Ag2ZnTiO4 (P-3m1)

Ag2ZnTiO4 was derived from Ag2HgTiO4 (P-3m1; itself made from AgInO2 by substitution) by replacing Hg by Zn.

Structure relaxed by PBEsol in the program VASP. Relaxed separately: the machine-learned potential MACE-MPA-0.

Computing times, on virtual CPUs of a shared server
Method | k-points | One run
PBEsol (VASP) | 14×14×3 | 3.8 min on 8 CPUs
MACE-MPA-0 | n/a | under 1 s on 1 CPU
One run is the wall time to compute the 8-atom cell from scratch, at fixed geometry with those k-points, plus any analysis of its bands, orbitals and charges, which differs between methods.

The density of states is a broadened average over interpolated bands, and can be 20% or more from the value at the Fermi level itself. PBEsol often misses the gap of magnetic compounds like this one. The spins were started parallel, and another order may lie lower.

Formation energy (eV/atom): PBEsol gives −1.370, MACE-MPA-0 gives −1.430
Spin moment per atom (μB): PBEsol gives 0.07
Volume per atom (Å³): PBEsol gives 12.23, MACE-MPA-0 gives 12.81
Bulk modulus (GPa): MACE-MPA-0 gives 111
Density of states at E_F (states/eV per atom): PBEsol gives 0.70

It has no band gap in PBEsol, and the states at the Fermi level are mainly O p and Ti d.

At 0 K, MACE-MPA-0 finds no imaginary vibration in a supercell of 32 atoms.

{"space_group": "P-3m1 (No. 164)", "abc_angstrom": [3.011, 3.011, 12.454], "angles": [90, 90, 120], "sites": [["O", "2d", 0.3333, 0.6667, 0.4182], ["O", "2d", 0.3333, 0.6667, 0.086], ["Ti", "1b", 0, 0, 0.5], ["Ag", "2d", 0.3333, 0.6667, 0.2466], ["Zn", "1a", 0, 0, 0]]}